Relaxed structures: WGeSi

Superlattices of WGeSi and MoGeSi were built with (001) interfaces. Each has n planes of W and then n of Mo, and n was varied. Each stands free: its atoms and lattice relaxed, so the two kinds of layer share one in-plane lattice. The two pure crystals are given unstrained, in the same structure.

WGeSi (I4mm), relaxed in LDA (VASP):
{"group": "I4mm", "cell": {"a": 3.241, "c": 7.967}, "sites": [["Ge", "2a", 0, 0, 0.6653], ["Si", "2a", 0, 0, 0.3377], ["W", "2a", 0, 0, 0.997]]}

MoWGe2Si2 (P4mm), 2 + 2 superlattice, relaxed in LDA (VASP):
{"group": "P4mm", "cell": {"a": 3.236, "c": 15.938}, "sites": [["Ge", "1a", 0, 0, 0.3324], ["Ge", "1a", 0, 0, 0.8326], ["Ge", "1b", 0.5, 0.5, 0.0832], ["Ge", "1b", 0.5, 0.5, 0.5818], ["Mo", "1a", 0, 0, 0.4985], ["Mo", "1b", 0.5, 0.5, 0.2485], ["Si", "1a", 0, 0, 0.1696], ["Si", "1a", 0, 0, 0.6684], ["Si", "1b", 0.5, 0.5, 0.4191], ["Si", "1b", 0.5, 0.5, 0.9189], ["W", "1a", 0, 0, 0.9985], ["W", "1b", 0.5, 0.5, 0.7484]]}

MoGeSi (I4mm), relaxed in LDA (VASP):
{"group": "I4mm", "cell": {"a": 3.231, "c": 7.97}, "sites": [["Ge", "2a", 0, 0, 0.6647], ["Mo", "2a", 0, 0, 0.9969], ["Si", "2a", 0, 0, 0.3384]]}
